Relaxed structures: Mg5Pt6Ni

One point defect at a time was put into Mg5Pt6Ni: Ni-on-Mg antisite (site 1 of 3); Mg vacancy (site 3 of 3); B interstitial. The perfect cell has 36 atoms. Its lattice was held, and the atoms relaxed.

Mg5Pt6Ni (Immm), relaxed in r2SCAN:
{"group": "Immm", "cell": {"a": 4.095, "b": 7.14, "c": 12.289}, "sites": [["Mg", "2a", 0, 0, 0], ["Mg", "4i", 0, 0, 0.3386], ["Mg", "4j", 0, 0.5, 0.3336], ["Ni", "2d", 0, 0.5, 0], ["Pt", "4h", 0, 0.2454, 0.5], ["Pt", "8l", 0, 0.2531, 0.1643]]}

Mg5Pt6Ni (Immm), relaxed in PBEsol:
{"group": "Immm", "cell": {"a": 4.06, "b": 7.195, "c": 12.189}, "sites": [["Mg", "2a", 0, 0, 0], ["Mg", "4i", 0, 0, 0.3387], ["Mg", "4j", 0, 0.5, 0.3336], ["Ni", "2d", 0, 0.5, 0], ["Pt", "4h", 0, 0.2449, 0.5], ["Pt", "8l", 0, 0.2534, 0.1642]]}

Mg5Pt6Ni (Immm), relaxed in r2SCAN+rVV10:
{"group": "Immm", "cell": {"a": 4.08, "b": 7.112, "c": 12.246}, "sites": [["Mg", "2a", 0, 0, 0], ["Mg", "4i", 0, 0, 0.3382], ["Mg", "4j", 0, 0.5, 0.3337], ["Ni", "2d", 0, 0.5, 0], ["Pt", "4h", 0, 0.245, 0.5], ["Pt", "8l", 0, 0.2532, 0.1643]]}

A neutral Ni-on-Mg antisite (site 1 of 3) in Mg5Pt6Ni (Immm), 36-atom cell, spin-polarized, relaxed in r2SCAN:
{"group": "Immm", "cell": {"a": 7.14, "b": 12.284, "c": 12.289}, "sites": [["Mg", "4g", 0, 0.334, 0], ["Mg", "4i", 0, 0, 0.3383], ["Mg", "4j", 0, 0.5, 0.1674], ["Mg", "8l", 0, 0.1629, 0.1626], ["Mg", "8l", 0, 0.3332, 0.3382], ["Ni", "2a", 0, 0, 0], ["Ni", "2b", 0, 0.5, 0.5], ["Ni", "4h", 0, 0.1703, 0.5], ["Pt", "4f", 0.2443, 0, 0.5], ["Pt", "8m", 0.2486, 0.5, 0.3373], ["Pt", "8n", 0.2475, 0.3352, 0.5], ["Pt", "16o", 0.2471, 0.1669, 0.335]]}

A neutral Ni-on-Mg antisite (site 1 of 3) in Mg5Pt6Ni (Immm), 36-atom cell, spin-polarized, relaxed in PBEsol:
{"group": "Immm", "cell": {"a": 7.195, "b": 12.18, "c": 12.189}, "sites": [["Mg", "4g", 0, 0.3338, 0], ["Mg", "4i", 0, 0, 0.3385], ["Mg", "4j", 0, 0.5, 0.168], ["Mg", "8l", 0, 0.1626, 0.1624], ["Mg", "8l", 0, 0.3337, 0.3386], ["Ni", "2a", 0, 0, 0], ["Ni", "2b", 0, 0.5, 0.5], ["Ni", "4h", 0, 0.1704, 0.5], ["Pt", "4f", 0.2437, 0, 0.5], ["Pt", "8m", 0.2494, 0.5, 0.3377], ["Pt", "8n", 0.2474, 0.3354, 0.5], ["Pt", "16o", 0.2465, 0.1671, 0.3356]]}

A neutral Ni-on-Mg antisite (site 1 of 3) in Mg5Pt6Ni (Immm), 36-atom cell, spin-polarized, relaxed in r2SCAN+rVV10:
{"group": "Immm", "cell": {"a": 7.112, "b": 12.24, "c": 12.246}, "sites": [["Mg", "4g", 0, 0.334, 0], ["Mg", "4i", 0, 0, 0.338], ["Mg", "4j", 0, 0.5, 0.1673], ["Mg", "8l", 0, 0.163, 0.1626], ["Mg", "8l", 0, 0.3333, 0.3379], ["Ni", "2a", 0, 0, 0], ["Ni", "2b", 0, 0.5, 0.5], ["Ni", "4h", 0, 0.1703, 0.5], ["Pt", "4f", 0.2438, 0, 0.5], ["Pt", "8m", 0.2486, 0.5, 0.3374], ["Pt", "8n", 0.2473, 0.3352, 0.5], ["Pt", "16o", 0.2469, 0.1669, 0.335]]}

A neutral Mg vacancy (site 3 of 3) in Mg5Pt6Ni (Immm), 36-atom cell, relaxed in r2SCAN:
{"group": "Imm2", "cell": {"a": 7.14, "b": 12.284, "c": 12.289}, "sites": [["Mg", "2a", 0, 0, 0.3359], ["Mg", "2a", 0, 0, 0.6639], ["Mg", "2a", 0, 0, 0.9986], ["Mg", "2b", 0, 0.5, 0.8343], ["Mg", "4d", 0, 0.168, 0.1652], ["Mg", "4d", 0, 0.1696, 0.8368], ["Mg", "4d", 0, 0.3324, 0.6626], ["Mg", "4d", 0, 0.3416, 0.3297], ["Mg", "4d", 0, 0.344, 0.0094], ["Ni", "2b", 0, 0.5, 0.4965], ["Ni", "4d", 0, 0.1675, 0.4999], ["Pt", "4c", 0.236, 0, 0.4998], ["Pt", "4c", 0.2458, 0.5, 0.6632], ["Pt", "4c", 0.2469, 0, 0.8337], ["Pt", "8e", 0.2413, 0.1655, 0.665], ["Pt", "8e", 0.2423, 0.3325, 0.499], ["Pt", "8e", 0.2453, 0.1674, 0.337]]}

A neutral Mg vacancy (site 3 of 3) in Mg5Pt6Ni (Immm), 36-atom cell, relaxed in PBEsol:
{"group": "Imm2", "cell": {"a": 7.195, "b": 12.18, "c": 12.189}, "sites": [["Mg", "2a", 0, 0, 0.3358], ["Mg", "2a", 0, 0, 0.6642], ["Mg", "2a", 0, 0, 0.9988], ["Mg", "2b", 0, 0.5, 0.8343], ["Mg", "4d", 0, 0.1681, 0.1651], ["Mg", "4d", 0, 0.1699, 0.8371], ["Mg", "4d", 0, 0.3326, 0.6625], ["Mg", "4d", 0, 0.3419, 0.3293], ["Mg", "4d", 0, 0.3449, 0.01], ["Ni", "2b", 0, 0.5, 0.4967], ["Ni", "4d", 0, 0.1677, 0.4996], ["Pt", "4c", 0.2351, 0, 0.4999], ["Pt", "4c", 0.2457, 0.5, 0.6631], ["Pt", "4c", 0.247, 0, 0.8338], ["Pt", "8e", 0.2407, 0.1655, 0.6648], ["Pt", "8e", 0.2416, 0.3325, 0.499], ["Pt", "8e", 0.245, 0.1674, 0.337]]}

A neutral Mg vacancy (site 3 of 3) in Mg5Pt6Ni (Immm), 36-atom cell, relaxed in r2SCAN+rVV10:
{"group": "Imm2", "cell": {"a": 7.112, "b": 12.24, "c": 12.246}, "sites": [["Mg", "2a", 0, 0, 0.336], ["Mg", "2a", 0, 0, 0.6641], ["Mg", "2a", 0, 0, 0.9985], ["Mg", "2b", 0, 0.5, 0.8344], ["Mg", "4d", 0, 0.1679, 0.1651], ["Mg", "4d", 0, 0.1694, 0.8367], ["Mg", "4d", 0, 0.3321, 0.663], ["Mg", "4d", 0, 0.3412, 0.3296], ["Mg", "4d", 0, 0.3437, 0.0091], ["Ni", "2b", 0, 0.5, 0.4966], ["Ni", "4d", 0, 0.1674, 0.5], ["Pt", "4c", 0.2364, 0, 0.5001], ["Pt", "4c", 0.2455, 0.5, 0.6632], ["Pt", "4c", 0.2477, 0, 0.8334], ["Pt", "8e", 0.2419, 0.1652, 0.6649], ["Pt", "8e", 0.2419, 0.3325, 0.499], ["Pt", "8e", 0.2453, 0.1674, 0.3369]]}

A neutral B interstitial in Mg5Pt6Ni (Immm), 36-atom cell, relaxed in r2SCAN:
{"group": "Imm2", "cell": {"a": 12.284, "b": 12.289, "c": 7.14}, "sites": [["B", "2b", 0, 0.5, 0.0434], ["Mg", "2b", 0, 0.5, 0.3681], ["Mg", "4c", 0.1642, 0, 0.836], ["Mg", "4d", 0, 0.1577, 0.3365], ["Mg", "4d", 0, 0.165, 0.8332], ["Mg", "8e", 0.1665, 0.3387, 0.8312], ["Mg", "8e", 0.1689, 0.3316, 0.338], ["Ni", "2b", 0, 0.5, 0.7861], ["Ni", "4c", 0.166, 0, 0.3346], ["Pt", "2a", 0, 0, 0.088], ["Pt", "2a", 0, 0, 0.5821], ["Pt", "4c", 0.1687, 0.5, 0.0839], ["Pt", "4c", 0.1738, 0.5, 0.5851], ["Pt", "4d", 0, 0.3276, 0.5827], ["Pt", "4d", 0, 0.3315, 0.0876], ["Pt", "8e", 0.1646, 0.1655, 0.0875], ["Pt", "8e", 0.1679, 0.1627, 0.5817]]}

A neutral B interstitial in Mg5Pt6Ni (Immm), 36-atom cell, relaxed in PBEsol:
{"group": "Imm2", "cell": {"a": 12.18, "b": 12.189, "c": 7.195}, "sites": [["B", "2b", 0, 0.5, 0.0448], ["Mg", "2b", 0, 0.5, 0.366], ["Mg", "4c", 0.1643, 0, 0.8361], ["Mg", "4d", 0, 0.1576, 0.3366], ["Mg", "4d", 0, 0.165, 0.8329], ["Mg", "8e", 0.1663, 0.339, 0.8314], ["Mg", "8e", 0.1688, 0.3317, 0.3378], ["Ni", "2b", 0, 0.5, 0.7881], ["Ni", "4c", 0.166, 0, 0.3343], ["Pt", "2a", 0, 0, 0.0884], ["Pt", "2a", 0, 0, 0.5815], ["Pt", "4c", 0.1695, 0.5, 0.0834], ["Pt", "4c", 0.1734, 0.5, 0.5855], ["Pt", "4d", 0, 0.328, 0.5828], ["Pt", "4d", 0, 0.3308, 0.0871], ["Pt", "8e", 0.1648, 0.1653, 0.0878], ["Pt", "8e", 0.1678, 0.1628, 0.5815]]}

A neutral B interstitial in Mg5Pt6Ni (Immm), 36-atom cell, relaxed in r2SCAN+rVV10:
{"group": "Imm2", "cell": {"a": 12.24, "b": 12.246, "c": 7.112}, "sites": [["B", "2b", 0, 0.5, 0.0438], ["Mg", "2b", 0, 0.5, 0.3678], ["Mg", "4c", 0.1642, 0, 0.836], ["Mg", "4d", 0, 0.1579, 0.3365], ["Mg", "4d", 0, 0.1649, 0.8331], ["Mg", "8e", 0.1664, 0.3385, 0.8313], ["Mg", "8e", 0.1689, 0.3318, 0.3379], ["Ni", "2b", 0, 0.5, 0.7863], ["Ni", "4c", 0.166, 0, 0.3345], ["Pt", "2a", 0, 0, 0.0883], ["Pt", "2a", 0, 0, 0.5817], ["Pt", "4c", 0.169, 0.5, 0.0837], ["Pt", "4c", 0.1737, 0.5, 0.5852], ["Pt", "4d", 0, 0.3277, 0.5826], ["Pt", "4d", 0, 0.3313, 0.0876], ["Pt", "8e", 0.1647, 0.1654, 0.0876], ["Pt", "8e", 0.1678, 0.1628, 0.5816]]}
